Crystal record: W3MoO12 (P4mm)

The starting structure is that of WO3 (P4/nmm), with 1/4 of the W replaced by Mo in one ordered arrangement.

Method
We optimised the atoms and lattice with plane-wave PBEsol in VASP, keeping the symmetry. We then ran the hybrid HSE06@PBE (GPAW) on the result. For comparison we relaxed it with the machine-learned potential PET-MAD-S 1.6.

Computing times, on virtual CPUs of a shared server
Method | k-points | One run
PBEsol (VASP) | 5×5×4 | not given
HSE06@PBE (GPAW) | 3×3×2 | 2.4 min on 6 CPUs
PET-MAD-S 1.6 | n/a | under 1 s on 1 CPU
One run is the wall time to compute the 16-atom cell from scratch, at fixed geometry with those k-points, plus any analysis of its bands, orbitals and charges, which differs between methods.

A machine-learned potential finds that this structure, once disturbed, distorts and gains at least 5 meV per atom. Spin-orbit coupling is left out of the properties listed below, though the crystal holds W.

Structure
data_W3MoO12
_symmetry_space_group_name_H-M 'P4mm'
_symmetry_Int_Tables_number 99
_cell_length_a 5.321
_cell_length_b 5.321
_cell_length_c 7.877
_cell_angle_alpha 90
_cell_angle_beta 90
_cell_angle_gamma 90
loop_
_atom_site_label
_atom_site_fract_x
_atom_site_fract_y
_atom_site_fract_z
O1 0.5 0.5 0.2461
O2 0 0 0.2564
O3 0.2501 0.2501 0.001
O4 0.5 0.5 0.7444
O5 0 0 0.7558
O6 0.2508 0.2508 0.4993
Mo1 0.5 0.5 0.4662
W1 0 0 0.0318
W2 0.5 0.5 0.967
W3 0 0 0.5311

Mo has 6 O at 1.73 to 2.19 Å; W has 6 O at 1.75 to 2.20 Å.

Stability
At 0 K, PET-MAD-S 1.6 finds it unstable, with imaginary vibration at the zone centre (down to 178i cm⁻¹).

Properties
Property | Method and value
Band gap (eV) | PBEsol gives 0.15, HSE06@PBE gives 1.81
Formation energy (eV/atom) | PBEsol gives −2.154
Volume per atom (Å³) | PBEsol gives 13.94, PET-MAD-S 1.6 gives 13.99

The PBEsol gap is so narrow that the bands may be crossed or inverted.